YAuS2O8 (Amm2)

YAuS2O8 was modelled from YCuS2O8 (Amm2; itself made from CaSO4 by substitution) by replacing Cu by Au.

How was it computed?
We optimised the atoms and lattice with plane-wave LDA in VASP, keeping the symmetry. We then ran SCAN (VASP) on the result. For comparison we relaxed it with the machine-learned potential MACE-MPA-0.

Computing times, on virtual CPUs of a shared server
Method | k-points | One run
LDA (VASP) | 4×5×5 | 2.4 min on 1 CPU
SCAN (VASP) | 4×5×5 | 7.3 min on 2 CPUs
MACE-MPA-0 | n/a | under 1 s on 1 CPU
One run is the wall time to compute the 12-atom cell from scratch, at fixed geometry with those k-points, plus any analysis of its bands, orbitals and charges, which differs between methods.

The formation energy's elemental references include the S8 molecule.

Where are the atoms?
The crystal is orthorhombic (Amm2). Its primitive cell in extended XYZ format, in Å:
12
Lattice="6.2839 0 0 0 3.4837 3.7287 0 -3.4837 3.7287" pbc="T T T"
O 0 -2.272 4.134
O 3.142 2.284 3.193
O 0 2.272 4.134
O 3.142 -2.284 3.193
O 4.264 0 5.097
O 1.224 0 2.105
O 2.02 0 5.097
O 5.06 0 2.105
S 0 0 1.205
S 3.142 0 6.096
Au 0 0 5.357
Y 3.142 0 3.03

Y has 6 O at 2.13 to 2.35 Å; S has 4 O at 1.45 to 1.52 Å.

What does the calculation predict?
Property | Method and value
Band gap (eV) | LDA gives 1.55, SCAN gives 1.84
Formation energy (eV/atom) | LDA gives −1.922, MACE-MPA-0 gives −1.752
Volume per atom (Å³) | LDA gives 13.60, MACE-MPA-0 gives 15.25
Bulk modulus (GPa) | MACE-MPA-0 gives 37
Harmonic-mean electron mass (m_e) | LDA gives 0.526

In LDA the gap is indirect; the valence edge is mainly Au d and O p.

What is known of its stability?
At 0 K, MACE-MPA-0 finds a vibration that is very soft or unstable.